Relaxed structures: Y2Si2O7

Biaxial strain was applied to Y2Si2O7 in the (100) plane. Positive strain is tensile. The atoms and the rest of the lattice relaxed, so that the only stress is the imposed one.

Y2Si2O7 (C2/m), -1.6% biaxial strain in the (100) plane, relaxed in PBE (VASP):
{"group": "C2/m", "cell": {"a": 6.985, "b": 8.918, "c": 4.705, "beta": 101.15}, "sites": [["O", "2c", 0, 0, 0.5], ["O", "4i", 0.1208, 0.5, 0.2823], ["O", "8j", 0.2371, 0.1511, 0.2233], ["Si", "4i", 0.2184, 0, 0.4155], ["Y", "4g", 0, 0.3045, 0]]}

Y2Si2O7 (C2/m), -0.8% biaxial strain in the (100) plane, relaxed in PBE (VASP):
{"group": "C2/m", "cell": {"a": 6.95, "b": 8.991, "c": 4.743, "beta": 101.56}, "sites": [["O", "2c", 0, 0, 0.5], ["O", "4i", 0.12, 0.5, 0.2843], ["O", "8j", 0.2358, 0.1502, 0.2218], ["Si", "4i", 0.218, 0, 0.4132], ["Y", "4g", 0, 0.306, 0]]}

Y2Si2O7 (C2/m), +0.8% biaxial strain in the (100) plane, relaxed in PBE (VASP):
{"group": "C2/m", "cell": {"a": 6.879, "b": 9.136, "c": 4.82, "beta": 102.37}, "sites": [["O", "2c", 0, 0, 0.5], ["O", "4i", 0.1183, 0.5, 0.2881], ["O", "8j", 0.2334, 0.1484, 0.219], ["Si", "4i", 0.2174, 0, 0.4091], ["Y", "4g", 0, 0.309, 0]]}

Y2Si2O7 (C2/m), +1.6% biaxial strain in the (100) plane, relaxed in PBE (VASP):
{"group": "C2/m", "cell": {"a": 6.843, "b": 9.208, "c": 4.858, "beta": 102.76}, "sites": [["O", "2c", 0, 0, 0.5], ["O", "4i", 0.1173, 0.5, 0.2898], ["O", "8j", 0.2323, 0.1476, 0.2178], ["Si", "4i", 0.2172, 0, 0.4072], ["Y", "4g", 0, 0.3103, 0]]}

Y2Si2O7 (C2/m), +1.6% biaxial strain in the (100) plane, other dimensions held, relaxed in PBE (VASP):
{"group": "C2/m", "cell": {"a": 6.919, "b": 9.208, "c": 4.858, "beta": 102.16}, "sites": [["O", "2c", 0, 0, 0.5], ["O", "4i", 0.1197, 0.5, 0.2899], ["O", "8j", 0.2324, 0.1476, 0.2183], ["Si", "4i", 0.2166, 0, 0.4086], ["Y", "4g", 0, 0.3099, 0]]}
